Relaxed structures: Au7Zn

In Au7Zn, one Zn atom in 4 was replaced by Al, Ga or In. All runs used one cell of 32 atoms, in which the atoms and the lattice relaxed.

Au7Zn (Fm-3m), relaxed in r2SCAN+rVV10:
{"group": "Fm-3m", "cell": {"a": 8.14}, "sites": [["Au", "4a", 0, 0, 0], ["Au", "24d", 0, 0.25, 0.25], ["Zn", "4b", 0, 0, 0.5]]}

Al substituting for Zn in Au7Zn (Fm-3m), 1 in 4, relaxed in r2SCAN:
{"group": "Pm-3m", "cell": {"a": 8.185}, "sites": [["Al", "1b", 0.5, 0.5, 0.5], ["Au", "1a", 0, 0, 0], ["Au", "3c", 0, 0.5, 0.5], ["Au", "12i", 0, 0.25, 0.25], ["Au", "12j", 0.2507, 0.2507, 0.5], ["Zn", "3d", 0, 0, 0.5]]}

Al substituting for Zn in Au7Zn (Fm-3m), 1 in 4, relaxed in PBEsol:
{"group": "Pm-3m", "cell": {"a": 8.113}, "sites": [["Al", "1b", 0.5, 0.5, 0.5], ["Au", "1a", 0, 0, 0], ["Au", "3c", 0, 0.5, 0.5], ["Au", "12i", 0, 0.25, 0.25], ["Au", "12j", 0.2505, 0.2505, 0.5], ["Zn", "3d", 0, 0, 0.5]]}

Ga substituting for Zn in Au7Zn (Fm-3m), 1 in 4, relaxed in r2SCAN:
{"group": "Pm-3m", "cell": {"a": 8.193}, "sites": [["Au", "1a", 0, 0, 0], ["Au", "3c", 0, 0.5, 0.5], ["Au", "12i", 0, 0.2498, 0.2498], ["Au", "12j", 0.2484, 0.2484, 0.5], ["Ga", "1b", 0.5, 0.5, 0.5], ["Zn", "3d", 0, 0, 0.5]]}

Ga substituting for Zn in Au7Zn (Fm-3m), 1 in 4, relaxed in PBEsol:
{"group": "Pm-3m", "cell": {"a": 8.117}, "sites": [["Au", "1a", 0, 0, 0], ["Au", "3c", 0, 0.5, 0.5], ["Au", "12i", 0, 0.2498, 0.2498], ["Au", "12j", 0.2487, 0.2487, 0.5], ["Ga", "1b", 0.5, 0.5, 0.5], ["Zn", "3d", 0, 0, 0.5]]}

In substituting for Zn in Au7Zn (Fm-3m), 1 in 4, relaxed in r2SCAN:
{"group": "Pm-3m", "cell": {"a": 8.215}, "sites": [["Au", "1a", 0, 0, 0], ["Au", "3c", 0, 0.5, 0.5], ["Au", "12i", 0, 0.2492, 0.2492], ["Au", "12j", 0.2452, 0.2452, 0.5], ["In", "1b", 0.5, 0.5, 0.5], ["Zn", "3d", 0, 0, 0.5]]}

In substituting for Zn in Au7Zn (Fm-3m), 1 in 4, relaxed in PBEsol:
{"group": "Pm-3m", "cell": {"a": 8.139}, "sites": [["Au", "1a", 0, 0, 0], ["Au", "3c", 0, 0.5, 0.5], ["Au", "12i", 0, 0.2492, 0.2492], ["Au", "12j", 0.2456, 0.2456, 0.5], ["In", "1b", 0.5, 0.5, 0.5], ["Zn", "3d", 0, 0, 0.5]]}

In substituting for Zn in Au7Zn (Fm-3m), 1 in 4, relaxed in r2SCAN+rVV10:
{"group": "Pm-3m", "cell": {"a": 8.168}, "sites": [["Au", "1a", 0, 0, 0], ["Au", "3c", 0, 0.5, 0.5], ["Au", "12i", 0, 0.2492, 0.2492], ["Au", "12j", 0.2455, 0.2455, 0.5], ["In", "1b", 0.5, 0.5, 0.5], ["Zn", "3d", 0, 0, 0.5]]}
